Relaxed structures: Sb4Se3Te3

Sheets with different numbers of (001) layers were taken from layered Sb4Se3Te3, stacked as in the bulk. Indices refer to the conventional cell of the ordered crystal (P-1). On the hexagonal axes of the simpler crystal in which Se and Te aren't told apart, (001) is of the type {0001}. Each sheet stands free in vacuum, and its atoms and in-plane lattice relaxed.

Sb4Se3Te3 (C2/m), relaxed in r2SCAN+D3(BJ) (VASP):
{"group": "C2/m", "cell": {"a": 20.159, "b": 4.153, "c": 7.191, "beta": 96.37}, "sites": [["Sb", "4i", 0.0934, 0.5, 0.182], ["Sb", "4i", 0.0983, 0, 0.7073], ["Se", "2a", 0, 0, 0], ["Se", "4i", 0.1738, 0.5, 0.8905], ["Te", "2d", 0, 0.5, 0.5], ["Te", "4i", 0.1794, 0, 0.3832]]}

A sheet of Sb4Se3Te3 (C2/m), 1 layer, relaxed in r2SCAN+D3(BJ) (VASP):
10
Lattice="4.14 0 0 0 7.1639 0 0 0 20.1615" pbc="T T F"
Te 0 2.363 6.458
Se 2.07 5.977 6.593
Sb 0 4.846 8.114
Sb 2.07 1.101 8.179
Se 0 0 10.081
Te 2.07 3.582 10.081
Sb 0 2.318 12.047
Sb 2.07 6.063 11.982
Se 2.07 1.187 13.568
Te 0 4.801 13.704

A sheet of Sb4Se3Te3 (C2/m), 2 layers, relaxed in r2SCAN+D3(BJ) (VASP):
20
Lattice="4.1455 0 0 0 7.1747 0 0 0 29.8745" pbc="T T F"
Te 0 2.369 6.283
Se 2.073 5.98 6.43
Sb 2.073 1.106 7.995
Sb 0 4.855 7.95
Se 0 0.001 9.891
Te 2.073 3.577 9.915
Sb 2.073 6.081 11.773
Sb 0 2.322 11.888
Se 2.073 1.17 13.404
Te 0 4.828 13.507
Te 2.073 3.463 16.367
Se 0 7.121 16.47
Sb 2.073 5.969 17.987
Sb 0 2.21 18.102
Se 2.073 1.115 19.984
Te 0 4.714 19.959
Sb 0 0.01 21.88
Sb 2.073 3.437 21.924
Se 0 2.311 23.444
Te 2.073 5.922 23.592
